Tetragonal ScCu2Zn from first principles

ScCu2Zn was built from TiCu2Zn (P4/mmm) by replacing Ti by Sc.

How was it computed?
Our DFT code relaxed the cell in r2SCAN, with our DFT code's soft PAW datasets, plane waves to 500 eV, Gaussian smearing of 0.1 eV. A copy was also relaxed with the hybrid HSE06 (our DFT code) and PBEsol (our DFT code).

Computing times, on virtual CPUs of a shared Intel Xeon server
Method | k-points | One run
r2SCAN (our DFT code) | 15×15×6 | 1.9 min on 1 CPU
PBEsol (our DFT code) | 15×15×6 | 78 s on 1 CPU
SCAN (VASP) | 15×15×6 | not given
HSE06 (our DFT code) | 12×12×5 | 1.8 min on 4 CPUs
RPA@r2SCAN (VASP) | n/a | not given
One run is the wall time to compute the 4-atom cell from scratch, at fixed geometry with those k-points, plus any analysis of its bands, orbitals and charges, which differs between methods. The RPA's time for a cell covers about twenty starts of its program, on the primitive cell and several k-meshes, which count as one run.

The cell's proportions changed by 25% as it relaxed. HSE06 tends to make a metal's bands too wide and its moments too large, so a GGA is often nearer to measurement. The density of states is a broadened average over interpolated bands, and can be 20% or more from the value at the Fermi level itself.

Where are the atoms?
The crystal is tetragonal (P4/mmm). Its primitive cell in POSCAR format:
ScCu2Zn
1.0
3.0969 0 0
0 3.0969 0
0 0 6.1185
Sc Cu Zn
1 2 1
Direct
0.5 0.5 0
0 0 0.7184
0 0 0.2816
0.5 0.5 0.5

What does the calculation predict?
Property | Method and value
Formation energy (eV/atom) | r2SCAN gives −0.188, HSE06 gives −0.189, PBEsol gives −0.180
Volume per atom (Å³) | r2SCAN gives 14.67, HSE06 gives 15.23, PBEsol gives 14.40
Bulk modulus (GPa) | r2SCAN gives 109, HSE06 gives 95, PBEsol gives 112
Density of states at E_F (states/eV per atom) | r2SCAN gives 0.46, HSE06 gives 0.41, PBEsol gives 0.52
Shear modulus (GPa) | r2SCAN gives 43, HSE06 gives 44, PBEsol gives 41
Debye temperature from elasticity (K) | r2SCAN gives 343, HSE06 gives 351, PBEsol gives 337

It has no band gap in r2SCAN. It has none in HSE06 either. The machine-learned potential MACE-MPA-0 has no result, as it relaxes the crystal to another structure.

What is known of its stability?
At 0 K, r2SCAN finds no imaginary vibration at the zone centre. The RPA's numerical error is about 5 meV per atom in a crystal with a clear gap and 15 in one without, or at times three times that, so it doesn't resolve smaller differences. In RPA@r2SCAN (VASP), at the r2SCAN geometry, this crystal's formation energy from the elements is −0.181 eV/atom.